Trigonal CoZn5O6 from first principles

CoZn5O6 was modelled from MnZn5O6 (P3m1; itself made from ZnO by substitution) by replacing Mn by Co.

We optimised the atoms and lattice with plane-wave PBEsol in VASP, keeping the symmetry. For comparison we relaxed it with the machine-learned potential PET-OMat-S.

Computing times, on virtual CPUs of a shared server
Method | k-points | One run
PBEsol (VASP) | 11×11×2 | 2.5 min on 6 CPUs
PET-OMat-S | n/a | under 1 s on 1 CPU
One run is the wall time to compute the 12-atom cell from scratch, at fixed geometry with those k-points, plus any analysis of its bands, orbitals and charges, which differs between methods.

PBEsol often misses the gap of magnetic compounds like this one. The spins were started parallel, and another order may lie lower.

{"space_group": "P3m1 (No. 156)", "abc_angstrom": [3.223, 3.223, 15.695], "angles": [90, 90, 120], "sites": [["O", "1b", 0.3333, 0.6667, 0.2942], ["O", "1a", 0, 0, 0.1268], ["O", "1b", 0.3333, 0.6667, 0.6243], ["O", "1a", 0, 0, 0.4615], ["O", "1b", 0.3333, 0.6667, 0.9593], ["O", "1a", 0, 0, 0.7916], ["Co", "1b", 0.3333, 0.6667, 0.5002], ["Zn", "1b", 0.3333, 0.6667, 0.1677], ["Zn", "1a", 0, 0, 0.0007], ["Zn", "1a", 0, 0, 0.3349], ["Zn", "1b", 0.3333, 0.6667, 0.8335], ["Zn", "1a", 0, 0, 0.666]]}

Property | PBEsol | PET-OMat-S
Formation energy (eV/atom) | −1.335 | n/a
Spin moment per atom (μB) | 0.25 | n/a
Volume per atom (Å³) | 11.76 | 12.39
Bulk modulus (GPa) | n/a | 129

It has no band gap in PBEsol, and the states at the Fermi level are mainly Co d.

The measured band gap is 3.2 eV (Kaphle et al., 2020; on samples of about this composition whose sites are disordered), while PBEsol gives 0.00 eV.

At 0 K, PET-OMat-S finds no imaginary vibration in a supercell of 48 atoms.